Relaxed structures: LuPtAl

In LuPtAl, one Lu atom in 8 was replaced by Zr or Hf. All runs used one cell of 24 atoms, in which the atoms and the lattice relaxed.

LuPtAl (Pnma), relaxed in HSE06:
{"group": "Pnma", "cell": {"a": 6.74, "b": 4.379, "c": 7.678}, "sites": [["Al", "4c", 0.1442, 0.25, 0.562], ["Lu", "4c", 0.0291, 0.25, 0.1804], ["Pt", "4c", 0.2301, 0.75, 0.3805]]}

Zr substituting for Lu in LuPtAl (Pnma), 1 in 8, relaxed in r2SCAN:
24
Lattice="-6.7322 4.3377 0.011 6.7322 4.3377 -0.011 0.0127 -4.3377 -7.6294" pbc="T T T"
Al 4.36 1.084 -7.164
Al -2.329 1.084 -7.136
Pt -4.891 1.084 -6.758
Pt 1.837 1.084 -6.745
Lu -0.162 -1.079 -6.23
Lu -0.162 3.248 -6.23
Lu -3.524 3.243 -5.202
Lu 3.208 3.264 -5.213
Pt 5.203 1.084 -4.712
Pt -1.606 1.084 -4.636
Al 0.973 1.084 -4.307
Al 1.024 5.422 -4.312
Al -0.994 -1.072 -3.314
Al -0.994 3.24 -3.314
Pt -5.162 3.238 -2.936
Pt 1.57 3.269 -2.947
Zr -3.209 1.084 -2.402
Lu 3.542 1.084 -2.431
Lu 0.177 1.084 -1.407
Lu 0.17 5.422 -1.4
Pt -1.822 3.246 -0.877
Pt 4.91 3.261 -0.888
Al -4.35 3.234 -0.49
Al 2.382 3.273 -0.501

Zr substituting for Lu in LuPtAl (Pnma), 1 in 8, relaxed in PBEsol:
24
Lattice="-6.6801 4.3166 0.0136 6.6801 4.3166 -0.0136 0.0155 -4.3166 -7.6044" pbc="T T T"
Al -2.303 1.079 -7.108
Al 4.335 1.079 -7.14
Pt -4.858 1.079 -6.739
Pt 1.815 1.079 -6.728
Lu -0.159 -1.077 -6.21
Lu -0.159 3.235 -6.21
Lu -3.493 3.23 -5.183
Lu 3.187 3.245 -5.197
Pt 5.163 1.079 -4.693
Pt -1.595 1.079 -4.617
Al 0.976 1.079 -4.294
Al 1.033 5.396 -4.299
Al -0.991 -1.069 -3.301
Al -0.991 3.227 -3.301
Pt -5.112 3.223 -2.928
Pt 1.568 3.251 -2.942
Zr -3.181 1.079 -2.396
Lu 3.515 1.079 -2.425
Lu 0.173 1.079 -1.402
Lu 0.169 5.396 -1.396
Pt -1.805 3.23 -0.871
Pt 4.875 3.245 -0.884
Al -4.327 3.218 -0.487
Al 2.353 3.257 -0.501

Zr substituting for Lu in LuPtAl (Pnma), 1 in 8, relaxed in HSE06:
24
Lattice="-6.7266 4.3704 0.0221 6.7266 4.3704 -0.0221 0.0253 -4.3704 -7.6352" pbc="T T T"
Al 4.366 1.093 -7.181
Al -2.312 1.093 -7.14
Pt -4.869 1.093 -6.745
Pt 1.857 1.093 -6.747
Lu -0.161 -1.084 -6.239
Lu -0.161 3.269 -6.239
Lu -3.519 3.266 -5.192
Lu 3.208 3.29 -5.214
Pt 5.218 1.093 -4.731
Pt -1.604 1.093 -4.635
Al 0.977 1.093 -4.313
Al 1.038 5.463 -4.311
Al -0.989 -1.074 -3.321
Al -0.989 3.259 -3.321
Pt -5.155 3.26 -2.92
Pt 1.572 3.295 -2.942
Zr -3.192 1.093 -2.397
Lu 3.553 1.093 -2.443
Lu 0.184 1.093 -1.409
Lu 0.18 5.463 -1.404
Pt -1.832 3.265 -0.889
Pt 4.895 3.29 -0.912
Al -4.345 3.255 -0.478
Al 2.381 3.3 -0.5

Hf substituting for Lu in LuPtAl (Pnma), 1 in 8, relaxed in r2SCAN:
24
Lattice="-6.7167 4.332 0.062 6.7167 4.332 -0.062 0.0712 -4.332 -7.6396" pbc="T T T"
Al 4.389 1.083 -7.211
Al -2.276 1.083 -7.129
Pt 1.874 1.083 -6.754
Pt -4.834 1.083 -6.723
Lu -0.126 -1.08 -6.241
Lu -0.126 3.246 -6.241
Lu -3.472 3.236 -5.177
Lu 3.245 3.262 -5.239
Pt 5.228 1.083 -4.757
Pt -1.576 1.083 -4.614
Al 1.005 1.083 -4.314
Al 1.064 5.415 -4.323
Al -0.951 -1.071 -3.313
Al -0.951 3.237 -3.313
Pt 1.62 3.278 -2.956
Pt -5.097 3.22 -2.894
Lu 3.558 1.083 -2.467
Hf -3.174 1.083 -2.39
Lu 0.185 1.083 -1.415
Lu 0.186 5.415 -1.406
Pt 4.885 3.267 -0.951
Pt -1.832 3.231 -0.889
Al 2.374 3.272 -0.51
Al -4.343 3.226 -0.448

Hf substituting for Lu in LuPtAl (Pnma), 1 in 8, relaxed in PBEsol:
24
Lattice="-6.6677 4.3107 0.0505 6.6677 4.3107 -0.0505 0.0578 -4.3107 -7.6133" pbc="T T T"
Al 4.353 1.078 -7.175
Al -2.264 1.078 -7.106
Pt -4.817 1.078 -6.715
Pt 1.838 1.078 -6.733
Lu -0.134 -1.078 -6.221
Lu -0.134 3.233 -6.221
Lu -3.455 3.224 -5.167
Lu 3.212 3.242 -5.217
Pt 5.179 1.078 -4.727
Pt -1.573 1.078 -4.6
Al 0.999 1.078 -4.298
Al 1.057 5.388 -4.309
Al -0.956 -1.069 -3.302
Al -0.956 3.225 -3.302
Pt -5.06 3.206 -2.896
Pt 1.608 3.26 -2.947
Lu 3.527 1.078 -2.451
Hf -3.152 1.078 -2.391
Lu 0.178 1.078 -1.408
Lu 0.181 5.388 -1.4
Pt -1.813 3.215 -0.883
Pt 4.854 3.251 -0.934
Al -4.322 3.212 -0.454
Al 2.346 3.254 -0.505

Hf substituting for Lu in LuPtAl (Pnma), 1 in 8, relaxed in HSE06:
24
Lattice="-6.7132 4.3661 0.0839 6.7132 4.3661 -0.0839 0.0961 -4.3661 -7.6473" pbc="T T T"
Al 4.411 1.092 -7.235
Al -2.252 1.092 -7.132
Pt 1.907 1.092 -6.76
Pt -4.802 1.092 -6.7
Lu -0.116 -1.086 -6.252
Lu -0.116 3.269 -6.252
Lu -3.458 3.263 -5.165
Lu 3.256 3.286 -5.249
Pt 5.252 1.092 -4.783
Pt -1.56 1.092 -4.617
Al 1.016 1.092 -4.322
Al 1.084 5.458 -4.324
Al -0.938 -1.075 -3.317
Al -0.938 3.258 -3.317
Pt 1.629 3.304 -2.956
Pt -5.084 3.245 -2.872
Lu 3.572 1.092 -2.486
Hf -3.155 1.092 -2.382
Lu 0.195 1.092 -1.416
Lu 0.198 5.458 -1.409
Pt 4.868 3.297 -0.983
Pt -1.845 3.252 -0.899
Al 2.371 3.296 -0.511
Al -4.342 3.253 -0.427
